Crystal record: Pt6NiIrSi8 (Cm)

This crystal was built from Pt3NiSi4 (Cm; itself made from PtSi by substitution) by replacing 50% of the Ni by Ir in an ordered pattern.

Method
r2SCAN: meta-GGA DFT (VASP), gave the structure
PET-OMat-S: machine-learned potential, relaxed for itself

Computing times, on virtual CPUs of a shared Intel Xeon server
Method | k-points | One run
r2SCAN (VASP) | 6×6×6 | not given
r2SCAN (GPAW) | 6×6×6 | 12 min on 8 CPUs
revTPSS (VASP) | 6×6×6 | not given
PET-OMat-S | n/a | under 1 s on 1 CPU
One run is the wall time to compute the 16-atom cell from scratch, at fixed geometry with those k-points, plus any analysis of its bands, orbitals and charges, which differs between methods.

The properties listed below are for a state with no moment on Ni. The density of states is a broadened average over interpolated bands, and can be 20% or more from the value at the Fermi level itself.

Structure
The crystal is monoclinic (Cm). Its primitive cell in extended XYZ format, in Å:
16
Lattice="5.5023 -3.5654 0.0046 5.5023 3.5654 0.0046 0.0048 0 5.952" pbc="T T T"
Si 7.855 -1.792 0.513
Si 5.901 0 5.464
Si 5.11 -1.893 2.449
Si 8.716 0 3.378
Si 7.855 1.792 0.513
Si 0.371 0 5.534
Si 5.11 1.893 2.449
Si 3.123 0 3.482
Ir 1.371 0 1.795
Ni 9.627 0 1.159
Pt 6.858 -1.783 4.126
Pt 6.932 0 1.803
Pt 4.111 1.817 4.844
Pt 4.166 0 1.21
Pt 6.858 1.783 4.126
Pt 4.111 -1.817 4.844

Properties
Method | Formation energy (eV/atom) | Volume per atom (Å³) | Bulk modulus (GPa) | Density of states within 0.4 eV of E_F (states/eV per atom)
r2SCAN | −0.691 | 14.60 | n/a | 0.23
PET-OMat-S | −0.660 | 14.82 | 180 | n/a

It has no band gap in r2SCAN.

Stability
At 0 K, PET-OMat-S finds no imaginary vibration at the zone centre.